Relaxed structures: Cu9Sn2Sb

In Cu9Sn2Sb, one Cu atom in 36 (site 1 of 4) was replaced by Zn or Ag. All runs used one cell of 48 atoms, in which the atoms and the lattice relaxed.

Cu9Sn2Sb (C2/m), relaxed in r2SCAN:
{"group": "C2/m", "cell": {"a": 5.452, "b": 5.449, "c": 11.755, "beta": 103.32}, "sites": [["Cu", "2a", 0, 0, 0], ["Cu", "4h", 0, 0.2503, 0.5], ["Cu", "4i", 0.1681, 0.5, 0.3356], ["Cu", "8j", 0.1651, 0.2497, 0.8307], ["Sb", "2b", 0, 0.5, 0], ["Sn", "4i", 0.1674, 0, 0.3343]]}

Cu9Sn2Sb (C2/m), relaxed in PBEsol:
{"group": "C2/m", "cell": {"a": 5.417, "b": 5.412, "c": 11.719, "beta": 103.31}, "sites": [["Cu", "2a", 0, 0, 0], ["Cu", "4h", 0, 0.2502, 0.5], ["Cu", "4i", 0.1677, 0.5, 0.3351], ["Cu", "8j", 0.1652, 0.2497, 0.8308], ["Sb", "2b", 0, 0.5, 0], ["Sn", "4i", 0.1674, 0, 0.3343]]}

Cu9Sn2Sb (C2/m), relaxed in HSE06:
{"group": "C2/m", "cell": {"a": 5.539, "b": 5.538, "c": 11.748, "beta": 103.54}, "sites": [["Cu", "2a", 0, 0, 0], ["Cu", "4h", 0, 0.2503, 0.5], ["Cu", "4i", 0.168, 0.5, 0.3358], ["Cu", "8j", 0.1661, 0.2498, 0.8322], ["Sb", "2b", 0, 0.5, 0], ["Sn", "4i", 0.1669, 0, 0.3334]]}

Zn substituting for Cu (site 1 of 4) in Cu9Sn2Sb (C2/m), 1 in 36, relaxed in r2SCAN:
48
Lattice="-0.0002 -7.7245 0.0078 7.7245 0.0002 -0.0078 -1.9427 -1.9427 11.4643" pbc="T T T"
Sb 5.794 -5.793 0
Sb 1.931 -1.931 0.002
Cu 1.928 -7.715 1.929
Cu 1.927 -3.875 1.925
Cu -0.013 -1.935 1.925
Cu 3.871 -1.934 1.921
Cu 5.789 -7.734 1.958
Cu 0.005 -5.796 1.961
Cu 3.852 -5.797 1.958
Cu 5.791 -3.857 1.953
Sn 0.033 -7.766 3.841
Sn 3.82 -7.766 3.838
Cu 1.927 -5.798 3.849
Zn 5.788 -5.798 3.832
Sn 0.033 -3.829 3.838
Sn 3.821 -3.829 3.834
Cu 5.789 -1.935 3.842
Cu 1.926 -1.936 3.852
Cu 5.787 -7.735 5.724
Cu -0.001 -5.8 5.726
Cu 3.851 -5.799 5.724
Cu 5.787 -3.863 5.718
Cu 1.925 -7.72 5.759
Cu 1.925 -3.879 5.754
Cu -0.017 -1.937 5.754
Cu 3.866 -1.937 5.751
Cu -0.012 -7.728 7.626
Cu 3.859 -7.727 7.628
Sn 1.923 -5.801 7.644
Sn 5.786 -5.801 7.623
Cu -0.011 -3.873 7.623
Cu 3.859 -3.873 7.618
Sn 1.923 -1.939 7.627
Sn 5.786 -1.939 7.636
Cu 1.923 -7.735 9.522
Cu 5.783 -7.73 9.518
Cu -0.011 -5.8 9.52
Cu 3.857 -5.803 9.518
Cu 1.92 -3.867 9.517
Cu 5.787 -3.873 9.513
Cu -0.005 -1.942 9.517
Cu 3.852 -1.939 9.514
Sb 3.852 -3.873 11.446
Cu 1.923 -9.663 11.465
Cu 5.778 -9.662 11.463
Sb -0.011 -7.735 11.454
Cu 1.924 -5.808 11.463
Cu 5.778 -5.809 11.451

Zn substituting for Cu (site 1 of 4) in Cu9Sn2Sb (C2/m), 1 in 36, relaxed in PBEsol:
48
Lattice="0.0004 -7.6742 0.0092 7.6742 -0.0004 -0.0092 -1.9321 -1.9321 11.4292" pbc="T T T"
Sb 5.757 -5.755 0.002
Sb 1.919 -1.918 0
Cu 1.916 -7.667 1.922
Cu 5.751 -7.686 1.948
Cu 3.825 -5.761 1.948
Cu 1.915 -3.848 1.917
Cu 5.752 -3.831 1.942
Cu -0.011 -1.922 1.917
Cu 3.844 -1.922 1.913
Cu 0.007 -5.76 1.951
Sn 0.032 -7.716 3.831
Sn 3.795 -7.717 3.828
Cu 1.914 -5.761 3.833
Zn 5.75 -5.762 3.814
Sn 0.032 -3.805 3.825
Sn 3.795 -3.805 3.822
Cu 1.913 -1.924 3.834
Cu 5.75 -1.924 3.823
Cu 1.912 -7.672 5.742
Cu 5.749 -7.688 5.707
Cu -0.001 -5.763 5.709
Cu 3.824 -5.763 5.707
Cu 1.912 -3.855 5.736
Cu 5.749 -3.839 5.7
Cu -0.017 -1.926 5.736
Cu 3.839 -1.926 5.733
Cu -0.012 -7.679 7.608
Cu 3.833 -7.679 7.609
Sn 1.91 -5.765 7.622
Sn 5.747 -5.765 7.598
Cu -0.012 -3.85 7.606
Cu 3.832 -3.85 7.599
Sn 1.91 -1.928 7.603
Sn 5.747 -1.928 7.613
Cu 1.909 -7.686 9.497
Cu 5.744 -7.682 9.492
Cu -0.012 -5.765 9.495
Cu 3.83 -5.768 9.492
Cu 1.907 -3.843 9.491
Cu 5.747 -3.849 9.485
Cu -0.006 -1.931 9.491
Cu 3.825 -1.928 9.488
Cu 1.91 -9.602 11.431
Cu 5.739 -9.602 11.428
Sb -0.013 -7.687 11.42
Cu 1.91 -5.773 11.428
Cu 5.739 -5.773 11.417
Sb 3.824 -3.85 11.41

Zn substituting for Cu (site 1 of 4) in Cu9Sn2Sb (C2/m), 1 in 36, relaxed in HSE06:
48
Lattice="-0.0039 -7.8546 -0.0028 7.8546 0.0039 0.0028 -1.9606 -1.9606 11.4322" pbc="T T T"
Sb 1.964 -1.961 0.003
Cu 5.885 -7.858 1.934
Cu 1.964 -7.842 1.906
Cu 0.005 -5.891 1.931
Cu 3.919 -5.892 1.934
Cu 1.965 -3.939 1.905
Cu 5.889 -3.916 1.934
Cu -0.013 -1.96 1.905
Cu 3.938 -1.958 1.909
Sn 0.033 -7.888 3.812
Sn 3.889 -7.887 3.818
Cu 1.963 -5.888 3.837
Zn 5.889 -5.887 3.823
Sn 0.036 -3.889 3.811
Sn 3.892 -3.889 3.815
Cu 1.965 -1.961 3.844
Cu 5.891 -1.959 3.839
Cu 5.89 -7.853 5.712
Cu 1.958 -7.839 5.736
Cu 0.003 -5.888 5.706
Cu 3.923 -5.886 5.712
Cu 1.961 -3.935 5.735
Cu 5.892 -3.918 5.709
Cu -0.009 -1.964 5.735
Cu 3.941 -1.963 5.739
Cu -0.006 -7.849 7.599
Cu 3.93 -7.846 7.605
Sn 1.961 -5.888 7.629
Sn 5.891 -5.885 7.619
Cu -0.004 -3.929 7.603
Cu 3.931 -3.928 7.602
Sn 1.964 -1.961 7.616
Sn 5.892 -1.96 7.632
Cu 1.965 -7.852 9.503
Cu 5.89 -7.846 9.506
Cu -0.003 -5.886 9.507
Cu 3.93 -5.887 9.506
Cu 1.963 -3.922 9.506
Cu 5.894 -3.924 9.51
Cu 0.004 -1.962 9.506
Cu 3.928 -1.956 9.505
Cu 1.968 -9.808 11.42
Cu 5.886 -9.807 11.427
Sb 0 -7.851 11.418
Sb 3.929 -7.847 11.428
Cu 1.97 -5.89 11.427
Cu 5.888 -5.888 11.426
Sb 3.929 -3.921 11.421

Ag substituting for Cu (site 1 of 4) in Cu9Sn2Sb (C2/m), 1 in 36, relaxed in r2SCAN:
48
Lattice="-0.0011 -7.7541 -0.0041 7.7541 0.0011 0.0041 -1.9327 -1.9327 11.4145" pbc="T T T"
Cu 3.877 -7.753 -0.003
Sb 5.816 -5.814 0.056
Cu 1.94 -7.762 1.896
Cu 5.82 -7.832 1.914
Cu 0.077 -5.811 1.913
Cu 3.798 -5.81 1.914
Cu 1.94 -3.864 1.899
Cu 5.82 -3.798 1.917
Cu 0.012 -1.936 1.899
Cu 3.869 -1.935 1.9
Sn 0.05 -7.799 3.81
Sn 3.832 -7.798 3.811
Cu 1.94 -5.812 3.827
Ag 5.818 -5.811 3.83
Sn 0.051 -3.826 3.814
Sn 3.831 -3.825 3.814
Cu 1.941 -1.935 3.839
Cu 5.818 -1.936 3.831
Cu 1.941 -7.753 5.733
Cu 5.815 -7.823 5.722
Cu 0.076 -5.815 5.723
Cu 3.807 -5.814 5.722
Cu 1.94 -3.87 5.738
Cu 5.816 -3.799 5.727
Cu 0.006 -1.937 5.738
Cu 3.878 -1.935 5.737
Sn 5.814 -5.815 7.548
Cu 0 -7.75 7.586
Cu 3.88 -7.749 7.593
Sn 1.943 -5.816 7.641
Cu 0.001 -3.875 7.587
Cu 3.881 -3.875 7.59
Sn 1.944 -1.932 7.616
Sn 5.815 -1.932 7.645
Cu 1.964 -7.756 9.499
Cu 5.799 -7.728 9.485
Cu -0.024 -5.808 9.467
Cu 3.902 -5.83 9.485
Cu 1.943 -3.869 9.486
Cu 5.822 -3.899 9.471
Cu 0.008 -1.934 9.486
Cu 3.874 -1.911 9.503
Sb 0.003 -7.745 11.374
Cu 1.945 -5.809 11.407
Cu 5.82 -5.809 11.411
Sb 0.004 -3.872 11.391
Sb 3.886 -3.873 11.378
Cu 5.821 -1.931 11.411

Ag substituting for Cu (site 1 of 4) in Cu9Sn2Sb (C2/m), 1 in 36, relaxed in PBEsol:
48
Lattice="-0.0026 -7.6965 -0.0024 7.6965 0.0026 0.0024 -1.9213 -1.9213 11.3969" pbc="T T T"
Sb 5.774 -5.767 0.052
Cu 5.771 -7.767 1.911
Cu 1.925 -7.705 1.897
Cu 0.072 -5.771 1.91
Cu 3.774 -5.77 1.911
Cu 1.926 -3.838 1.898
Cu 5.773 -3.773 1.913
Cu 0.009 -1.921 1.898
Cu 3.839 -1.919 1.9
Sn 0.044 -7.739 3.807
Sn 3.804 -7.737 3.811
Cu 1.924 -5.77 3.818
Ag 5.773 -5.768 3.817
Sn 0.045 -3.802 3.806
Sn 3.804 -3.8 3.81
Cu 1.925 -1.922 3.824
Cu 5.774 -1.921 3.82
Cu 5.771 -7.759 5.713
Cu 1.922 -7.698 5.725
Cu 0.066 -5.771 5.714
Cu 3.782 -5.77 5.713
Cu 1.922 -3.84 5.727
Cu 5.773 -3.778 5.716
Cu 0.007 -1.925 5.727
Cu 3.845 -1.923 5.727
Sn 5.769 -5.772 7.539
Cu -0.002 -7.694 7.583
Cu 3.848 -7.693 7.585
Sn 1.925 -5.773 7.623
Cu -0.001 -3.848 7.582
Cu 3.849 -3.847 7.585
Sn 1.927 -1.92 7.607
Sn 5.77 -1.919 7.625
Cu 1.946 -7.696 9.484
Cu 5.755 -7.673 9.469
Cu -0.024 -5.768 9.455
Cu 3.868 -5.786 9.469
Cu 5.776 -3.868 9.457
Cu 1.924 -3.845 9.471
Cu 0.002 -1.923 9.471
Cu 3.847 -1.898 9.486
Sb -0.001 -7.692 11.358
Cu -1.922 -5.769 11.392
Cu 1.926 -5.769 11.39
Sb 0.001 -3.846 11.375
Sb 3.852 -3.846 11.36
Cu 1.928 -1.919 11.395
Cu 5.775 -1.919 11.393

Ag substituting for Cu (site 1 of 4) in Cu9Sn2Sb (C2/m), 1 in 36, relaxed in HSE06:
48
Lattice="0.0005 -7.8785 -0.0078 7.8785 -0.0005 0.0078 -1.9579 -1.9579 11.3885" pbc="T T T"
Sb 5.914 -5.905 0.044
Cu 1.971 -7.887 1.872
Cu 5.916 -7.943 1.894
Cu 0.067 -5.905 1.895
Cu 3.876 -5.902 1.894
Cu 1.971 -3.928 1.882
Cu 5.913 -3.873 1.903
Cu 0.011 -1.968 1.882
Cu 3.931 -1.969 1.879
Sn 0.053 -7.922 3.789
Sn 3.897 -7.922 3.786
Cu 1.975 -5.905 3.818
Ag 5.914 -5.905 3.823
Sn 0.052 -3.887 3.798
Sn 3.896 -3.887 3.797
Cu 1.974 -1.966 3.832
Cu 5.913 -1.965 3.826
Cu 1.978 -7.877 5.715
Cu 5.913 -7.936 5.707
Cu 0.071 -5.907 5.708
Cu 3.883 -5.906 5.707
Cu 1.976 -3.927 5.725
Cu 5.911 -3.869 5.716
Cu 0.012 -1.964 5.725
Cu 3.941 -1.962 5.723
Cu 0.007 -7.871 7.568
Cu 3.948 -7.87 7.571
Sn 1.981 -5.905 7.622
Sn 5.912 -5.906 7.553
Cu 0.006 -3.933 7.57
Cu 3.947 -3.933 7.576
Sn 1.982 -1.958 7.614
Sn 5.913 -1.959 7.63
Cu 1.999 -7.872 9.491
Cu 5.903 -7.853 9.48
Cu -0.011 -5.898 9.461
Cu 3.966 -5.915 9.48
Cu 5.92 -3.951 9.469
Cu 1.979 -3.93 9.481
Cu 0.01 -1.96 9.481
Cu 3.946 -1.941 9.499
Sb 0.009 -7.863 11.354
Cu 1.982 -5.898 11.378
Cu 5.92 -5.899 11.391
Sb 0.007 -3.933 11.363
Sb 3.955 -3.931 11.362
Cu 1.982 -1.958 11.388
Cu 5.92 -1.958 11.386

Ag substituting for Cu (site 1 of 4) in Cu9Sn2Sb (C2/m), 1 in 36, relaxed in HSE12s:
48
Lattice="0.0053 -7.93 -0.0165 7.93 -0.0053 0.0165 -1.9567 -1.9567 11.3658" pbc="T T T"
Sb 5.957 -5.946 0.046
Cu 0.003 -3.965 -0.009
Cu 5.963 -7.995 1.89
Cu 1.993 -7.938 1.863
Cu 0.073 -5.945 1.886
Cu 3.908 -5.94 1.89
Cu 1.991 -3.952 1.874
Cu 5.953 -3.9 1.902
Cu 0.016 -1.977 1.874
Cu 3.959 -1.98 1.88
Sn 0.061 -7.97 3.774
Sn 3.932 -7.971 3.778
Cu 1.994 -5.94 3.81
Ag 5.96 -5.943 3.82
Sn 0.058 -3.909 3.783
Sn 3.927 -3.912 3.791
Cu 1.992 -1.975 3.826
Cu 5.958 -1.979 3.827
Cu 5.967 -7.989 5.695
Cu 2 -7.922 5.699
Cu 0.081 -5.936 5.693
Cu 3.914 -5.936 5.695
Cu 1.996 -3.948 5.713
Cu 5.961 -3.892 5.709
Cu 0.02 -1.971 5.713
Cu 3.976 -1.973 5.715
Cu 0.02 -7.914 7.546
Cu 3.987 -7.916 7.548
Sn 5.961 -5.942 7.539
Sn 2.006 -5.937 7.609
Cu 0.017 -3.951 7.552
Cu 3.984 -3.953 7.563
Sn 2.006 -1.962 7.599
Sn 5.961 -1.967 7.625
Cu 0 -5.927 9.44
Cu 2.027 -7.917 9.47
Cu 5.956 -7.898 9.464
Cu 4.005 -5.947 9.464
Cu 5.97 -3.973 9.457
Cu 2.006 -3.941 9.462
Cu 0.026 -1.961 9.462
Cu 3.981 -1.946 9.487
Sb 0.026 -7.903 11.329
Sb 0.025 -3.942 11.337
Sb 3.994 -3.947 11.345
Cu 2.016 -9.887 11.356
Cu 2.011 -5.925 11.353
Cu 5.973 -1.962 11.369
